Relaxed structures: Ru2PtAg

Films of Ru2PtAg with (11-20) faces were cut to different thicknesses. Each has the bulk's composition, and bare surfaces. The in-plane lattice was held at the bulk's, and all atoms relaxed.

Ru2PtAg (R3m), relaxed in r2SCAN:
{"group": "R3m", "cell": {"a": 2.735, "c": 27.559}, "sites": [["Ag", "3a", 0, 0, 0.9985], ["Pt", "3a", 0, 0, 0.7538], ["Ru", "3a", 0, 0, 0.2432], ["Ru", "3a", 0, 0, 0.5045]]}

Ru2PtAg (R3m), relaxed in PBEsol:
{"group": "R3m", "cell": {"a": 2.721, "c": 27.27}, "sites": [["Ag", "3a", 0, 0, 0.0015], ["Pt", "3a", 0, 0, 0.2465], ["Ru", "3a", 0, 0, 0.4959], ["Ru", "3a", 0, 0, 0.7562]]}

The (11-20) surface of Ru2PtAg (R3m), 4.1 Å film, relaxed in r2SCAN:
12
Lattice="9.3207 0.0009 0 -0.8029 4.6682 0 0 0 15.7159" pbc="T T F"
Ag -0.368 2.352 6.401
Pt 6.171 3.523 6.526
Ru 4.619 0.04 6.663
Ru 2.327 1.093 6.664
Pt 6.744 1.208 7.858
Ru 4.184 2.279 7.858
Ru 1.933 3.515 7.858
Ag 8.491 4.662 7.858
Ru 4.619 0.04 9.053
Ru 2.327 1.093 9.052
Pt 6.171 3.523 9.19
Ag -0.368 2.352 9.315

The (11-20) surface of Ru2PtAg (R3m), 4.1 Å film, relaxed in PBEsol:
12
Lattice="9.2249 -0.0073 0 -0.7987 4.644 0 0 0 15.7159" pbc="T T F"
Ag -0.369 2.344 6.421
Pt 6.123 3.495 6.536
Ru 4.569 0.027 6.664
Ru 2.289 1.094 6.668
Pt 6.676 1.188 7.858
Ru 4.151 2.269 7.858
Ru 1.89 3.49 7.858
Ag 8.406 4.635 7.858
Ru 2.289 1.094 9.048
Ru 4.569 0.027 9.052
Pt 6.123 3.495 9.18
Ag -0.369 2.344 9.295

The (11-20) surface of Ru2PtAg (R3m), 5.4 Å film, relaxed in r2SCAN:
16
Lattice="9.3207 0.0009 0 -0.8029 4.6682 0 0 0 17.0739" pbc="T T F"
Ag -0.337 2.336 6.371
Pt 6.166 3.536 6.547
Ru 4.582 0.045 6.748
Ru 2.337 1.076 6.748
Pt 6.741 1.23 7.756
Ru 4.192 2.315 7.8
Ru 1.881 3.498 7.799
Ag 8.509 4.641 7.76
Ru 2.283 1.164 9.275
Ag 8.911 2.307 9.314
Pt 6.34 3.564 9.318
Ru 3.79 4.649 9.274
Ru 4.18 2.379 10.326
Ru 1.935 3.41 10.326
Pt 6.567 1.202 10.527
Ag 0.065 0.002 10.703

The (11-20) surface of Ru2PtAg (R3m), 5.4 Å film, relaxed in PBEsol:
16
Lattice="9.2249 -0.0073 0 -0.7987 4.644 0 0 0 17.0739" pbc="T T F"
Ag -0.344 2.332 6.401
Pt 6.12 3.505 6.559
Ru 4.539 0.034 6.735
Ru 2.302 1.075 6.74
Pt 6.668 1.205 7.769
Ru 4.147 2.302 7.819
Ru 1.848 3.476 7.813
Ag 8.424 4.619 7.774
Ru 2.248 1.154 9.261
Ag 8.823 2.297 9.3
Pt 6.269 3.527 9.305
Ru 3.748 4.624 9.255
Ru 4.139 2.356 10.339
Ru 1.903 3.397 10.334
Pt 6.52 1.183 10.515
Ag 0.055 0.01 10.673

The (11-20) surface of Ru2PtAg (R3m), 6.8 Å film, relaxed in r2SCAN:
20
Lattice="9.3207 0.0009 0 -0.8029 4.6682 0 0 0 18.4318" pbc="T T F"
Ag -0.342 2.353 6.327
Pt 6.198 3.517 6.581
Ru 4.601 0.024 6.707
Ru 2.314 1.109 6.702
Ag 8.515 4.662 7.716
Pt 6.721 1.196 7.79
Ru 1.903 3.533 7.84
Ru 4.152 2.279 7.852
Ru 4.549 0.023 9.216
Ru 2.283 1.163 9.216
Ag -0.353 2.324 9.216
Pt 6.315 3.502 9.216
Pt 6.721 1.196 10.642
Ru 4.152 2.279 10.58
Ru 1.903 3.533 10.592
Ag 8.515 4.662 10.716
Ru 4.601 0.024 11.725
Ru 2.314 1.109 11.73
Pt 6.198 3.517 11.851
Ag -0.342 2.353 12.105

The (11-20) surface of Ru2PtAg (R3m), 6.8 Å film, relaxed in PBEsol:
20
Lattice="9.2249 -0.0073 0 -0.7987 4.644 0 0 0 18.4318" pbc="T T F"
Ag -0.348 2.345 6.362
Pt 6.14 3.488 6.581
Ru 4.56 0.016 6.71
Ru 2.279 1.105 6.707
Ag 8.425 4.633 7.735
Pt 6.657 1.18 7.8
Ru 1.866 3.507 7.848
Ru 4.12 2.269 7.86
Ru 4.509 0.011 9.216
Ru 2.247 1.158 9.216
Ag -0.354 2.315 9.216
Pt 6.25 3.478 9.216
Pt 6.657 1.18 10.632
Ru 4.12 2.269 10.572
Ru 1.866 3.507 10.584
Ag 8.425 4.633 10.697
Ru 4.56 0.016 11.722
Ru 2.279 1.105 11.724
Pt 6.14 3.488 11.85
Ag -0.348 2.345 12.07

The (11-20) surface of Ru2PtAg (R3m), 8.1 Å film, relaxed in r2SCAN:
24
Lattice="9.3207 0.0009 0 -0.8029 4.6682 0 0 0 19.7898" pbc="T T F"
Ag -0.339 2.334 6.292
Pt 6.134 3.518 6.525
Ru 4.601 0.055 6.714
Ru 2.315 1.117 6.717
Ag 8.496 4.638 7.675
Pt 6.727 1.204 7.791
Ru 1.91 3.539 7.828
Ru 4.179 2.301 7.882
Ru 2.309 1.154 9.212
Ag -0.342 2.316 9.17
Pt 6.319 3.506 9.224
Ru 3.738 4.668 9.221
Pt 6.72 1.172 10.566
Ru 4.14 2.334 10.569
Ru 1.907 3.488 10.577
Ag -0.744 4.65 10.62
Ru 3.777 4.635 11.908
Ru 2.311 1.205 11.962
Pt 6.325 3.538 11.999
Ag 8.897 2.304 12.115
Ru 4.199 2.389 13.076
Ru 1.914 3.451 13.072
Pt 6.536 1.184 13.265
Ag 0.062 0 13.497

The (11-20) surface of Ru2PtAg (R3m), 8.1 Å film, relaxed in PBEsol:
24
Lattice="9.2249 -0.0073 0 -0.7987 4.644 0 0 0 19.7898" pbc="T T F"
Ag -0.348 2.329 6.339
Pt 6.093 3.49 6.546
Ru 4.554 0.041 6.72
Ru 2.28 1.112 6.724
Ag 8.412 4.613 7.705
Pt 6.659 1.188 7.803
Ru 1.87 3.51 7.842
Ru 4.141 2.288 7.89
Ru 2.271 1.146 9.216
Ag -0.345 2.307 9.182
Pt 6.254 3.486 9.23
Ru 3.706 4.636 9.224
Pt 6.653 1.164 10.56
Ru 4.105 2.314 10.566
Ru 1.872 3.468 10.574
Ag -0.745 4.629 10.608
Ru 2.269 1.188 11.948
Ru 3.741 4.61 11.9
Pt 6.26 3.51 11.987
Ag 8.811 2.291 12.084
Ru 4.155 2.363 13.07
Ru 1.881 3.434 13.066
Pt 6.492 1.168 13.244
Ag 0.051 0.007 13.451
